Crystal record: Ga6Al2P4Sb3As (Cm)

Ga6Al2P4Sb3As was built from Ga3AlP2Sb2 (Pm; itself made from GaP by substitution) by replacing 25% of the Sb by As in an ordered pattern.

VASP relaxed the cell in HSE06, with PBE PAW potentials (Al, P, Ga_d, As, Sb_GW), a 450 eV cutoff, Gaussian smearing of 0.02 eV, 25% exact exchange screened at 0.2 1/Å, and energies, forces and stresses corrected to twice the k-points along each axis by r2SCAN's change. A copy was also relaxed with r2SCAN (VASP).

Computing times, on virtual CPUs of a shared Intel Xeon server
Method | k-points | One run
HSE06 (VASP) | 2×2×2 | 5.7 min on 16 CPUs
r2SCAN (VASP) | 4×4×4 | 3 min on 12 CPUs
OFR2 (VASP) | 4×4×4 | 4.2 min on 4 CPUs
M11 (VASP) | 2×2×2 | 7.6 min on 12 CPUs
One run is the wall time to compute the 16-atom cell from scratch, at fixed geometry with those k-points, plus any analysis of its bands, orbitals and charges, which differs between methods. Semilocal runs correct the energies, forces and stresses of HSE06 (VASP) for a coarse k-mesh, and a single run's time leaves them out.

Spin-orbit coupling is left out of the properties listed below, though the crystal holds Sb. The formation energy's elemental references include orthorhombic P. The HSE06 k-mesh is coarse, which can put its gap about 0.05 eV off.

Monoclinic, Cm (No. 8), with a = 13.309 Å, b = 8.096 Å, c = 9.675 Å, β = 133.4°
Al 2a (0.8967, 0, 0.315), 2a (0.4094, 0, 0.327)
P 4b (0.3994, 0.252, 0.179), 2a (0.7199, 0, 0.326), 2a (0.2249, 0, 0.322)
Ga 2a (0.8221, 0, 0.644), 2a (0.3290, 0, 0.638), 4b (0.1880, 0.259, 0.852), 4b (0.0840, 0.249, 0.185)
As 2a (0.6453, 0, 0.662)
Sb 2a (0.1454, 0, 0.660), 4b (0.4842, 0.250, 0.838)

At 0 K, the machine-learned potential PET-OMat-S finds no imaginary vibration at the zone centre. Its HSE06 energy of mixing from Ga3AlP2Sb2 and Ga3AlP2As2 in the Pm structure is +7 meV/atom.

Property | HSE06 | r2SCAN
Band gap (eV) | 0.92 | 0.53
Formation energy (eV/atom) | −0.385 | −0.381
Volume per atom (Å³) | 23.68 | 23.57

In HSE06 the gap is direct in this ordered cell; the valence edge is mainly Sb p. M11 typically makes a semiconductor's gap 4.2 eV too wide. The hybrid M11 in the program VASP disagrees on the band gap, giving 4.93 eV. PBEsol in the program VASP disagrees on the band gap, giving 0.17 eV.